Relaxed structures: ZrTiInN

Biaxial strain was applied to ZrTiInN in the (0001) plane. Positive strain is tensile. Indices refer to the conventional cell of the ordered crystal (P-6m2). The atoms and the rest of the lattice relaxed, so that the only stress is the imposed one.

ZrTiInN (P-6m2), -0.75% biaxial strain in the (0001) plane, relaxed in PBE:
{"group": "P-6m2", "cell": {"a": 3.169, "c": 14.67}, "sites": [["In", "1d", "1/3", "2/3", 0.5], ["In", "1e", "2/3", "1/3", 0], ["N", "2g", 0, 0, 0.2658], ["Ti", "2i", "2/3", "1/3", 0.3372], ["Zr", "2h", "1/3", "2/3", 0.1741]]}

ZrTiInN (P-6m2), -1.5% biaxial strain in the (0001) plane, relaxed in PBE:
{"group": "P-6m2", "cell": {"a": 3.145, "c": 14.75}, "sites": [["In", "1d", "1/3", "2/3", 0.5], ["In", "1e", "2/3", "1/3", 0], ["N", "2g", 0, 0, 0.2661], ["Ti", "2i", "2/3", "1/3", 0.3375], ["Zr", "2h", "1/3", "2/3", 0.1739]]}

ZrTiInN (P-6m2), -2.25% biaxial strain in the (0001) plane, relaxed in PBE:
{"group": "P-6m2", "cell": {"a": 3.122, "c": 14.826}, "sites": [["In", "1d", "1/3", "2/3", 0.5], ["In", "1e", "2/3", "1/3", 0], ["N", "2g", 0, 0, 0.2664], ["Ti", "2i", "2/3", "1/3", 0.3377], ["Zr", "2h", "1/3", "2/3", 0.1738]]}

ZrTiInN (P-6m2), -2.25% biaxial strain in the (0001) plane, other dimensions held, relaxed in PBE:
{"group": "P-6m2", "cell": {"a": 3.122, "c": 14.587}, "sites": [["In", "1d", "1/3", "2/3", 0.5], ["In", "1e", "2/3", "1/3", 0], ["N", "2g", 0, 0, 0.2664], ["Ti", "2i", "2/3", "1/3", 0.3383], ["Zr", "2h", "1/3", "2/3", 0.1734]]}
